Relaxed structures: Si4Ge3C

One point defect at a time was put into Si4Ge3C: Ge vacancy; C interstitial. The perfect cell has 32 atoms. Its lattice was held, and the atoms relaxed.

A neutral Ge vacancy in Si4Ge3C (P-43m), 32-atom cell, relaxed in PBEsol (Quantum ESPRESSO):
{"group": "I-42m", "cell": {"a": 10.464, "c": 10.464}, "sites": [["C", "8i", 0.2476, 0.2476, 0.4938], ["Ge", "2a", 0, 0, 0], ["Ge", "4c", 0, 0.5, 0], ["Ge", "16j", 0.0025, 0.24, 0.7421], ["Si", "8i", 0.12, 0.12, 0.5715], ["Si", "8i", 0.1422, 0.1422, 0.1103], ["Si", "16j", 0.1399, 0.3577, 0.884]]}

A neutral C interstitial in Si4Ge3C (P-43m), 32-atom cell, relaxed in PBEsol (Quantum ESPRESSO):
{"group": "I-42m", "cell": {"a": 10.464, "c": 10.464}, "sites": [["C", "2b", 0, 0, 0.5], ["C", "4c", 0, 0.5, 0], ["C", "4e", 0, 0, 0.0687], ["Ge", "8i", 0.2414, 0.2414, 0.9979], ["Ge", "16j", 0.0023, 0.2586, 0.2641], ["Si", "8i", 0.114, 0.114, 0.3958], ["Si", "8i", 0.1149, 0.1149, 0.8576], ["Si", "16j", 0.1047, 0.3859, 0.1066]]}
